Relaxed structures: VAsF

In VAsF, every F atom was replaced by H or Cl. Each began in the structure of VAsF, and the atoms and the lattice relaxed within its symmetry.

VAsCl (P3m1), spin-polarized, unstable to distortion according to a learned potential, relaxed in PBE+D3(BJ) (VASP):
{"group": "P3m1", "cell": {"a": 3.182, "c": 17.826}, "sites": [["As", "1b", "1/3", "2/3", 0.4252], ["As", "1b", "1/3", "2/3", 0.7714], ["As", "1c", "2/3", "1/3", 0.8955], ["Cl", "1b", "1/3", "2/3", 0.0744], ["Cl", "1c", "2/3", "1/3", 0.2441], ["Cl", "1c", "2/3", "1/3", 0.5933], ["V", "1a", 0, 0, 0.3291], ["V", "1a", 0, 0, 0.6788], ["V", "1a", 0, 0, 0.9881]]}

VAsH (P3m1), held on the lattice of VAsF, relaxed in PBE+D3(BJ) (VASP):
{"group": "P3m1", "cell": {"a": 2.782, "c": 18.965}, "sites": [["As", "1b", "1/3", "2/3", 0.4072], ["As", "1b", "1/3", "2/3", 0.7368], ["As", "1c", "2/3", "1/3", 0.9436], ["H", "1b", "1/3", "2/3", 0.0993], ["H", "1c", "2/3", "1/3", 0.2514], ["H", "1c", "2/3", "1/3", 0.5812], ["V", "1a", 0, 0, 0.0506], ["V", "1a", 0, 0, 0.3002], ["V", "1a", 0, 0, 0.6298]]}
